Relaxed structures: Pd2Ni2SiGe3

Biaxial strain was applied to Pd2Ni2SiGe3 in the (001) plane. Positive strain is tensile. Indices refer to the conventional cell of the ordered crystal (Pm). The atoms and the rest of the lattice relaxed, so that the only stress is the imposed one.

Pd2Ni2SiGe3 (Pm), relaxed in PBEsol (VASP):
{"group": "Pm", "cell": {"a": 5.557, "b": 3.446, "c": 5.943, "beta": 90.33}, "sites": [["Ge", "1a", 0.1668, 0, 0.4122], ["Ge", "1a", 0.7068, 0, 0.078], ["Ge", "1b", 0.8285, 0.5, 0.5886], ["Ni", "1a", 0.0179, 0, 0.8176], ["Ni", "1b", 0.9979, 0.5, 0.1797], ["Pd", "1a", 0.4945, 0, 0.6989], ["Pd", "1b", 0.4931, 0.5, 0.3037], ["Si", "1b", 0.2945, 0.5, 0.9212]]}

Pd2Ni2SiGe3 (Pm), -1% biaxial strain in the (001) plane, relaxed in PBE (Quantum ESPRESSO):
{"group": "Pm", "cell": {"a": 5.585, "b": 3.437, "c": 6.118, "beta": 90.46}, "sites": [["Ge", "1a", 0.1669, 0, 0.4156], ["Ge", "1a", 0.7072, 0, 0.0743], ["Ge", "1b", 0.8281, 0.5, 0.5853], ["Ni", "1a", 0.0169, 0, 0.8169], ["Ni", "1b", 0.9996, 0.5, 0.1806], ["Pd", "1a", 0.4932, 0, 0.701], ["Pd", "1b", 0.4946, 0.5, 0.3019], ["Si", "1b", 0.2936, 0.5, 0.9246]]}

Pd2Ni2SiGe3 (Pm), -1% biaxial strain in the (001) plane, relaxed in PBEsol (VASP):
{"group": "Pm", "cell": {"a": 5.5, "b": 3.412, "c": 6.016, "beta": 90.44}, "sites": [["Ge", "1a", 0.1666, 0, 0.4139], ["Ge", "1a", 0.7059, 0, 0.0756], ["Ge", "1b", 0.8288, 0.5, 0.587], ["Ni", "1a", 0.0173, 0, 0.8172], ["Ni", "1b", 0.9979, 0.5, 0.1803], ["Pd", "1a", 0.495, 0, 0.699], ["Pd", "1b", 0.4936, 0.5, 0.3036], ["Si", "1b", 0.2948, 0.5, 0.9233]]}

Pd2Ni2SiGe3 (Pm), -2% biaxial strain in the (001) plane, relaxed in PBE (Quantum ESPRESSO):
{"group": "Pm", "cell": {"a": 5.529, "b": 3.402, "c": 6.194, "beta": 90.61}, "sites": [["Ge", "1a", 0.167, 0, 0.417], ["Ge", "1a", 0.7062, 0, 0.0719], ["Ge", "1b", 0.8283, 0.5, 0.5839], ["Ni", "1a", 0.0162, 0, 0.8167], ["Ni", "1b", 0.9998, 0.5, 0.181], ["Pd", "1a", 0.4934, 0, 0.7011], ["Pd", "1b", 0.4953, 0.5, 0.3018], ["Si", "1b", 0.2938, 0.5, 0.9266]]}

Pd2Ni2SiGe3 (Pm), -2% biaxial strain in the (001) plane, relaxed in PBEsol (VASP):
{"group": "Pm", "cell": {"a": 5.444, "b": 3.378, "c": 6.091, "beta": 90.57}, "sites": [["Ge", "1a", 0.1666, 0, 0.4156], ["Ge", "1a", 0.7053, 0, 0.0732], ["Ge", "1b", 0.8289, 0.5, 0.5855], ["Ni", "1a", 0.0167, 0, 0.8168], ["Ni", "1b", 0.9982, 0.5, 0.1809], ["Pd", "1a", 0.4951, 0, 0.6993], ["Pd", "1b", 0.4944, 0.5, 0.3033], ["Si", "1b", 0.2949, 0.5, 0.9254]]}

Pd2Ni2SiGe3 (Pm), -3% biaxial strain in the (001) plane, relaxed in PBE (Quantum ESPRESSO):
{"group": "Pm", "cell": {"a": 5.472, "b": 3.367, "c": 6.272, "beta": 90.77}, "sites": [["Ge", "1a", 0.167, 0, 0.4183], ["Ge", "1a", 0.7054, 0, 0.0695], ["Ge", "1b", 0.8285, 0.5, 0.5827], ["Ni", "1a", 0.0153, 0, 0.8165], ["Ni", "1b", 0.0002, 0.5, 0.1814], ["Pd", "1a", 0.4935, 0, 0.7015], ["Pd", "1b", 0.4961, 0.5, 0.3014], ["Si", "1b", 0.2939, 0.5, 0.9286]]}

Pd2Ni2SiGe3 (Pm), -3% biaxial strain in the (001) plane, relaxed in PBEsol (VASP):
{"group": "Pm", "cell": {"a": 5.389, "b": 3.343, "c": 6.174, "beta": 90.74}, "sites": [["Ge", "1a", 0.1667, 0, 0.4171], ["Ge", "1a", 0.7048, 0, 0.0707], ["Ge", "1b", 0.829, 0.5, 0.5841], ["Ni", "1a", 0.0157, 0, 0.8165], ["Ni", "1b", 0.9988, 0.5, 0.1816], ["Pd", "1a", 0.495, 0, 0.6999], ["Pd", "1b", 0.4954, 0.5, 0.3027], ["Si", "1b", 0.2947, 0.5, 0.9275]]}

Pd2Ni2SiGe3 (Pm), -3% biaxial strain in the (001) plane, other dimensions held, relaxed in PBE (Quantum ESPRESSO):
{"group": "Pm", "cell": {"a": 5.472, "b": 3.367, "c": 6.045, "beta": 90.33}, "sites": [["Ge", "1a", 0.1639, 0, 0.4164], ["Ge", "1a", 0.7039, 0, 0.0727], ["Ge", "1b", 0.8311, 0.5, 0.5847], ["Ni", "1a", 0.0182, 0, 0.8181], ["Ni", "1b", 0.9971, 0.5, 0.1796], ["Pd", "1a", 0.4959, 0, 0.6983], ["Pd", "1b", 0.4931, 0.5, 0.3041], ["Si", "1b", 0.2968, 0.5, 0.926]]}

Pd2Ni2SiGe3 (Pm), -3% biaxial strain in the (001) plane, other dimensions held, relaxed in PBEsol (VASP):
{"group": "Pm", "cell": {"a": 5.389, "b": 3.343, "c": 5.944, "beta": 90.32}, "sites": [["Ge", "1a", 0.1636, 0, 0.4145], ["Ge", "1a", 0.7027, 0, 0.0741], ["Ge", "1b", 0.8318, 0.5, 0.5867], ["Ni", "1a", 0.0188, 0, 0.8187], ["Ni", "1b", 0.9957, 0.5, 0.1791], ["Pd", "1a", 0.4973, 0, 0.6966], ["Pd", "1b", 0.4923, 0.5, 0.3056], ["Si", "1b", 0.2979, 0.5, 0.9247]]}
